Crystal record: KRb3Ta4O12 (Cm)

KRb3Ta4O12 was built from RbTaO3 (C2/m) by replacing 25% of the Rb by K in an ordered pattern.

Method
PBEsol: plane-wave DFT (VASP), gave the structure
SevenNet-l3i5: machine-learned potential, relaxed for itself

Computing times, on virtual CPUs of a shared server
Method | k-points | One run
PBEsol (VASP) | 3×3×3 | 5.5 min on 1 CPU
SevenNet-l3i5 | n/a | 1.3 s on 1 CPU
One run is the wall time to compute the 20-atom cell from scratch, at fixed geometry with those k-points, plus any analysis of its bands, orbitals and charges, which differs between methods.

Structure
The crystal is monoclinic (Cm). Its primitive cell in extended XYZ format, in Å:
20
Lattice="-4.2431 -0.4336 4.7905 4.2431 -0.4336 4.7905 0 8.0376 -0.0203" pbc="T T T"
O 0 7.522 1.154
O 0 -0.307 8.398
O 1.354 6.666 5.855
O 1.346 0.514 3.716
O -1.346 0.514 3.716
O -1.354 6.666 5.855
O 0 3.071 3.164
O 0 4.084 6.407
O -2.791 1.189 5.959
O -2.818 5.994 3.621
O 2.818 5.994 3.621
O 2.791 1.189 5.959
K 0 1.241 6.307
Rb 0 5.853 3.217
Rb -2.229 3.576 4.772
Rb 2.229 3.576 4.772
Ta -2.637 -0.423 4.789
Ta 2.637 -0.423 4.789
Ta 0 5.786 7.064
Ta 0 1.381 2.491

K has 8 O at 2.60 to 3.01 Å; Ta has 6 O at 1.82 to 2.35 Å.

Stability
At 0 K, SevenNet-l3i5 finds a vibration that is very soft or unstable.

Properties
Property | PBEsol | SevenNet-l3i5
Band gap (eV) | 3.57 | n/a
Formation energy (eV/atom) | −2.699 | −2.634
Volume per atom (Å³) | 16.33 | 17.05
Bulk modulus (GPa) | n/a | 63

In PBEsol the gap is indirect; the valence edge is mainly O p; the conduction edge is mainly Ta d.